Computed properties of CuGaGe2O6 (R3)

CuGaGe2O6 was built from CuGaSn2O6 (R3; itself made from CdSnO3 by substitution) by replacing Sn by Ge.

r2SCAN: meta-GGA DFT, gave the structure
PBEsol: plane-wave DFT, relaxed for itself
HSEsol+SOC: hybrid DFT, relaxed for itself
SevenNet-l3i5: machine-learned potential, relaxed for itself

Computing times, on virtual CPUs of a shared AMD EPYC server
Method | k-points | One run
r2SCAN | 7×7×7 | 77 s on 1 CPU
PBEsol | 7×7×7 | 58 s on 1 CPU
r2SCAN (second run) | 7×7×7 | 45 s on 1 CPU
HSE06 | 7×7×7 | 1.7 min on 4 CPUs
HSEsol+SOC | 7×7×7 | 3.7 min on 16 CPUs
SevenNet-l3i5 | n/a | under 1 s on 1 CPU
One run is the wall time to compute the 10-atom cell from scratch, at fixed geometry with those k-points, plus any analysis of its bands, orbitals and charges, which differs between methods.

HSEsol is HSE06's screened hybrid on PBEsol in place of PBE. The density of states is a broadened average over interpolated bands, and can be 20% or more from the value at the Fermi level itself.

data_CuGaGe2O6
_symmetry_space_group_name_H-M 'R3'
_symmetry_Int_Tables_number 146
_cell_length_a 4.975
_cell_length_b 4.975
_cell_length_c 13.681
_cell_angle_alpha 90
_cell_angle_beta 90
_cell_angle_gamma 120
loop_
_atom_site_label
_atom_site_fract_x
_atom_site_fract_y
_atom_site_fract_z
O1 0.3221 0.3163 0.2388
O2 0.3522 0.0671 0.0847
Cu1 0 0 0.392
Ga1 0 0 0.6397
Ge1 0 0 0.8432
Ge2 0 0 0.1545

At 0 K, r2SCAN finds no imaginary vibration at the zone centre.

Formation energy (eV/atom): r2SCAN gives −1.562, PBEsol gives −1.482
Volume per atom (Å³): r2SCAN gives 9.78, PBEsol gives 9.86, HSEsol+SOC gives 9.50, SevenNet-l3i5 gives 10.18
Bulk modulus (GPa): PBEsol gives 177, SevenNet-l3i5 gives 144
Density of states at E_F (states/eV per atom): r2SCAN gives 0.44, PBEsol gives 0.49
Shear modulus (GPa): PBEsol gives 65, SevenNet-l3i5 gives 53
Debye temperature from elasticity (K): PBEsol gives 501, SevenNet-l3i5 gives 456
Highest phonon at Γ (cm⁻¹): r2SCAN gives 699, PBEsol gives 654, SevenNet-l3i5 gives 607

It has no band gap in r2SCAN, and the states at the Fermi level are mainly Cu d.